Relaxed structures: Sc6IrAs2

Films of Sc6IrAs2 with (10-10) faces were cut to different thicknesses. Each has the bulk's composition, and bare surfaces. Indices refer to the conventional cell of the ordered crystal (P-62m). The in-plane lattice was held at the bulk's, and all atoms relaxed.

Sc6IrAs2 (P-62m), relaxed in PBEsol:
{"group": "P-62m", "cell": {"a": 7.295, "c": 3.823}, "sites": [["As", "2d", "1/3", "2/3", 0.5], ["Ir", "1a", 0, 0, 0], ["Sc", "3f", 0, 0.5972, 0], ["Sc", "3g", 0, 0.251, 0.5]]}

The (10-10) surface of Sc6IrAs2 (P-62m), 6.3 Å film, relaxed in r2SCAN:
9
Lattice="3.8842 0 0 0 7.3542 0 0 0 18.0886" pbc="T T F"
Sc 0 5.562 6.668
As 1.942 7.327 7.105
Sc 1.942 2.718 7.337
Sc 0 0.627 9.044
Ir 0 3.332 9.044
Sc 1.942 5.275 9.044
Sc 1.942 2.718 10.751
As 1.942 7.327 10.983
Sc 0 5.562 11.42

The (10-10) surface of Sc6IrAs2 (P-62m), 6.3 Å film, relaxed in PBEsol:
9
Lattice="3.823 0 0 0 7.2946 0 0 0 18.0886" pbc="T T F"
Sc 0 5.504 6.674
As 1.911 7.269 7.126
Sc 1.911 2.697 7.342
Sc 0 0.621 9.044
Ir 0 3.316 9.044
Sc 1.911 5.244 9.044
Sc 1.911 2.697 10.746
As 1.911 7.269 10.963
Sc 0 5.504 11.414

The (10-10) surface of Sc6IrAs2 (P-62m), 12.6 Å film, relaxed in r2SCAN:
18
Lattice="3.8842 0 0 0 7.3542 0 0 0 24.4059" pbc="T T F"
Sc 0 5.506 6.682
Sc 1.942 2.662 7.191
As 1.942 7.322 7.18
Ir 0 3.615 8.64
Sc 0 0.707 9.097
Sc 1.942 5.395 9.116
Sc 1.942 2.766 10.536
As 1.942 7.34 11.181
Sc 0 5.135 11.637
Sc 0 1.458 12.769
As 1.942 3.663 13.225
Sc 1.942 6.443 13.87
Sc 1.942 1.718 15.29
Sc 0 4.384 15.309
Ir 0 7.292 15.766
As 1.942 3.645 17.226
Sc 1.942 6.339 17.215
Sc 0 1.829 17.724

The (10-10) surface of Sc6IrAs2 (P-62m), 12.6 Å film, relaxed in PBEsol:
18
Lattice="3.823 0 0 0 7.2946 0 0 0 24.4059" pbc="T T F"
Sc 0 5.451 6.732
Sc 1.911 2.635 7.238
As 1.911 7.263 7.22
Ir 0 3.578 8.7
Sc 0 0.688 9.119
Sc 1.911 5.364 9.148
Sc 1.911 2.74 10.542
As 1.911 7.284 11.2
Sc 0 5.118 11.656
Sc 0 1.471 12.749
As 1.911 3.636 13.206
Sc 1.911 6.387 13.863
Sc 1.911 1.717 15.258
Sc 0 4.335 15.287
Ir 0 7.226 15.706
As 1.911 3.616 17.186
Sc 1.911 6.282 17.168
Sc 0 1.804 17.674

The (10-10) surface of Sc6IrAs2 (P-62m), 19.0 Å film, relaxed in r2SCAN:
27
Lattice="3.8842 0 0 0 7.3542 0 0 0 30.7232" pbc="T T F"
Sc 0 5.515 6.652
Sc 1.942 2.663 7.164
As 1.942 7.329 7.152
Ir 0 3.64 8.595
Sc 0 0.716 9.078
Sc 1.942 5.404 9.096
Sc 1.942 2.777 10.491
As 1.942 0.01 11.152
Sc 0 5.114 11.606
Sc 0 1.481 12.792
As 1.942 3.642 13.22
Sc 1.942 6.408 13.774
Sc 1.942 1.825 15.362
Sc 0 4.391 15.362
Ir 0 7.343 15.362
Sc 1.942 6.408 16.95
As 1.942 3.642 17.503
Sc 0 1.481 17.931
Sc 0 5.114 19.117
As 1.942 0.01 19.571
Sc 1.942 2.777 20.232
Sc 0 0.716 21.645
Sc 1.942 5.404 21.627
Ir 0 3.64 22.128
Sc 1.942 2.663 23.559
As 1.942 7.329 23.571
Sc 0 5.515 24.071

The (10-10) surface of Sc6IrAs2 (P-62m), 19.0 Å film, relaxed in PBEsol:
27
Lattice="3.823 0 0 0 7.2946 0 0 0 30.7232" pbc="T T F"
Sc 0 5.455 6.729
Sc 1.911 2.637 7.238
As 1.911 7.269 7.214
Ir 0 3.599 8.688
Sc 0 0.698 9.12
Sc 1.911 5.375 9.153
Sc 1.911 2.749 10.532
As 1.911 0.011 11.185
Sc 0 5.099 11.653
Sc 0 1.475 12.804
As 1.911 3.616 13.232
Sc 1.911 6.357 13.783
Sc 1.911 1.817 15.362
Sc 0 4.337 15.362
Ir 0 7.286 15.362
Sc 1.911 6.357 16.94
As 1.911 3.616 17.491
Sc 0 1.475 17.919
Sc 0 5.099 19.07
As 1.911 0.011 19.539
Sc 1.911 2.749 20.192
Sc 0 0.698 21.603
Sc 1.911 5.375 21.57
Ir 0 3.599 22.035
Sc 1.911 2.637 23.485
As 1.911 7.269 23.509
Sc 0 5.455 23.995
